Relaxed structures: Ta6FeSb2

In Ta6FeSb2, every Sb atom was replaced by P or Bi. Each began in the structure of Ta6FeSb2, and the atoms and the lattice relaxed within its symmetry.

Ta6FeSb2 (P-62m), relaxed in PBEsol (our DFT code):
{"group": "P-62m", "cell": {"a": 7.321, "c": 3.416}, "sites": [["Fe", "1a", 0, 0, 0], ["Sb", "2d", "1/3", "2/3", 0.5], ["Ta", "3f", 0, 0.6128, 0], ["Ta", "3g", 0, 0.2412, 0.5]]}

Ta6FeSb2 (P-62m), relaxed in AM05 (VASP):
{"group": "P-62m", "cell": {"a": 7.318, "c": 3.405}, "sites": [["Fe", "1a", 0, 0, 0], ["Sb", "2d", "1/3", "2/3", 0.5], ["Ta", "3f", 0, 0.6129, 0], ["Ta", "3g", 0, 0.2413, 0.5]]}

Ta6FeSb2 (P-62m), relaxed in TM (VASP):
{"group": "P-62m", "cell": {"a": 7.334, "c": 3.419}, "sites": [["Fe", "1a", 0, 0, 0], ["Sb", "2d", "1/3", "2/3", 0.5], ["Ta", "3f", 0, 0.6114, 0], ["Ta", "3g", 0, 0.2418, 0.5]]}

Ta6FeP2 (P-62m), relaxed in AM05 (VASP):
{"group": "P-62m", "cell": {"a": 6.861, "c": 3.375}, "sites": [["Fe", "1a", 0, 0, 0], ["P", "2d", "1/3", "2/3", 0.5], ["Ta", "3f", 0, 0.5854, 0], ["Ta", "3g", 0, 0.2529, 0.5]]}

Ta6FeP2 (P-62m), relaxed in TM (VASP):
{"group": "P-62m", "cell": {"a": 6.881, "c": 3.393}, "sites": [["Fe", "1a", 0, 0, 0], ["P", "2d", "1/3", "2/3", 0.5], ["Ta", "3f", 0, 0.5856, 0], ["Ta", "3g", 0, 0.2531, 0.5]]}

Ta6FeP2 (P-62m), relaxed in HSE06 (our DFT code):
{"group": "P-62m", "cell": {"a": 6.884, "c": 3.401}, "sites": [["Fe", "1a", 0, 0, 0], ["P", "2d", "1/3", "2/3", 0.5], ["Ta", "3f", 0, 0.5835, 0], ["Ta", "3g", 0, 0.251, 0.5]]}

Ta6FeBi2 (P-62m), unstable to distortion according to a learned potential, relaxed in AM05 (VASP):
{"group": "P-62m", "cell": {"a": 7.461, "c": 3.42}, "sites": [["Bi", "2d", "1/3", "2/3", 0.5], ["Fe", "1a", 0, 0, 0], ["Ta", "3f", 0, 0.6262, 0], ["Ta", "3g", 0, 0.2376, 0.5]]}

Ta6FeBi2 (P-62m), unstable to distortion according to a learned potential, relaxed in TM (VASP):
{"group": "P-62m", "cell": {"a": 7.486, "c": 3.432}, "sites": [["Bi", "2d", "1/3", "2/3", 0.5], ["Fe", "1a", 0, 0, 0], ["Ta", "3f", 0, 0.6248, 0], ["Ta", "3g", 0, 0.2381, 0.5]]}

Ta6FeBi2 (P-62m), unstable to distortion according to a learned potential, relaxed in HSE06 (our DFT code):
{"group": "P-62m", "cell": {"a": 7.451, "c": 3.471}, "sites": [["Bi", "2d", "1/3", "2/3", 0.5], ["Fe", "1a", 0, 0, 0], ["Ta", "3f", 0, 0.6207, 0], ["Ta", "3g", 0, 0.2351, 0.5]]}

Ta6FeBi2 (P-62m), held on the lattice of Ta6FeSb2, relaxed in PBEsol (our DFT code):
{"group": "P-62m", "cell": {"a": 7.321, "c": 3.416}, "sites": [["Bi", "2d", "1/3", "2/3", 0.5], ["Fe", "1a", 0, 0, 0], ["Ta", "3f", 0, 0.6223, 0], ["Ta", "3g", 0, 0.2388, 0.5]]}

Ta6FeBi2 (P-62m), held on the lattice of Ta6FeSb2, relaxed in AM05 (VASP):
{"group": "P-62m", "cell": {"a": 7.318, "c": 3.405}, "sites": [["Bi", "2d", "1/3", "2/3", 0.5], ["Fe", "1a", 0, 0, 0], ["Ta", "3f", 0, 0.622, 0], ["Ta", "3g", 0, 0.2389, 0.5]]}

Ta6FeBi2 (P-62m), held on the lattice of Ta6FeSb2, relaxed in r2SCAN (our DFT code):
{"group": "P-62m", "cell": {"a": 7.341, "c": 3.453}, "sites": [["Bi", "2d", "1/3", "2/3", 0.5], ["Fe", "1a", 0, 0, 0], ["Ta", "3f", 0, 0.6202, 0], ["Ta", "3g", 0, 0.2378, 0.5]]}

Ta6FeBi2 (P-62m), held on the lattice of Ta6FeSb2, relaxed in TM (VASP):
{"group": "P-62m", "cell": {"a": 7.335, "c": 3.419}, "sites": [["Bi", "2d", "1/3", "2/3", 0.5], ["Fe", "1a", 0, 0, 0], ["Ta", "3f", 0, 0.6208, 0], ["Ta", "3g", 0, 0.2393, 0.5]]}

Ta6FeBi2 (P-62m), held on the lattice of Ta6FeSb2, relaxed in HSE06 (our DFT code):
{"group": "P-62m", "cell": {"a": 7.306, "c": 3.464}, "sites": [["Bi", "2d", "1/3", "2/3", 0.5], ["Fe", "1a", 0, 0, 0], ["Ta", "3f", 0, 0.617, 0], ["Ta", "3g", 0, 0.2363, 0.5]]}
